Crystal record: HfTaNb2N4 (C2/m)

The starting structure is that of NbN (Fm-3m), with 1/4 of the Nb replaced by Ta and 1/4 of the Nb replaced by Hf in one ordered arrangement.

How was it computed?
The geometry is from PBE (VASP, 520 eV cutoff) under symmetry constraints. Values from the machine-learned potential PET-OMat-S follow a separate relaxation.

Computing times, on virtual CPUs of a shared server
Method | k-points | One run
PBE (VASP) | 12×12×7 | not given
r2SCAN (Quantum ESPRESSO) | 12×12×7 | 33 min on 16 CPUs
PET-OMat-S | n/a | under 1 s on 1 CPU
One run is the wall time to compute the 8-atom cell from scratch, at fixed geometry with those k-points, plus any analysis of its bands, orbitals and charges, which differs between methods.

A machine-learned potential finds that this structure, once disturbed, distorts and gains at least 17 meV per atom. The density of states is a broadened average over interpolated bands, and can be 20% or more from the value at the Fermi level itself. The k-mesh alone can make changes of about 3% in the density of states, so its trend here is hardly resolved.

Where are the atoms?
{"space_group": "C2/m (No. 12)", "abc_angstrom": [10.404, 3.143, 5.487], "angles": [90, 99.3, 90], "sites": [["N", "4i", 0.1275, 0, 0.3778], ["N", "4i", 0.3825, 0, 0.1373], ["Nb", "4i", 0.7435, 0, 0.2217], ["Hf", "2d", 0, 0.5, 0.5], ["Ta", "2a", 0, 0, 0]]}

What does the calculation predict?
Property | PBE | PET-OMat-S
Formation energy (eV/atom) | −1.184 | −1.191
Volume per atom (Å³) | 11.07 | 11.21
Bulk modulus (GPa) | n/a | 273
Density of states at E_F (states/eV per atom) | 0.31 | n/a

It has no band gap in PBE, and the states at the Fermi level are mainly Nb d and Ta d.

What is known of its stability?
At 0 K, PET-OMat-S finds it unstable, with imaginary vibration in a supercell of 64 atoms (down to 123i cm⁻¹).